Relaxed structures: CuSb2GaSe5

Sheets with different numbers of (0001) layers were taken from layered CuSb2GaSe5, stacked as in the bulk. Each sheet stands free in vacuum, and its atoms and in-plane lattice relaxed.

A sheet of CuSb2GaSe5 (P3m1), 1 layer, relaxed in PBE+D3(BJ) (GPAW):
9
Lattice="3.8885 0 0 -1.9443 3.3676 0 0 0 25.7129" pbc="T T F"
Se 0 2.245 6.489
Sb 0 0 8.098
Se 1.944 1.123 9.98
Cu 0 2.245 11.179
Se 0 0 12.673
Ga 1.944 1.123 14.094
Se 0 2.245 15.68
Sb 0 0 17.617
Se 1.944 1.123 19.225

A sheet of CuSb2GaSe5 (P3m1), 2 layers, relaxed in PBE+D3(BJ) (GPAW):
18
Lattice="3.8894 0 0 -1.9447 3.3683 0 0 0 41.0335" pbc="T T F"
Se 0 2.246 6.466
Sb 0 0 8.076
Se 1.945 1.123 9.954
Cu 0 2.246 11.158
Se 0 0 12.647
Ga 1.945 1.123 14.077
Se 0 2.246 15.647
Sb 0 0 17.589
Se 1.945 1.123 19.2
Se 0 2.246 21.832
Sb 0 0 23.451
Se 1.945 1.123 25.322
Cu 0 2.246 26.535
Se 0 0 28.013
Ga 1.945 1.123 29.439
Se 0 2.246 31.02
Sb 0 0 32.96
Se 1.945 1.123 34.567
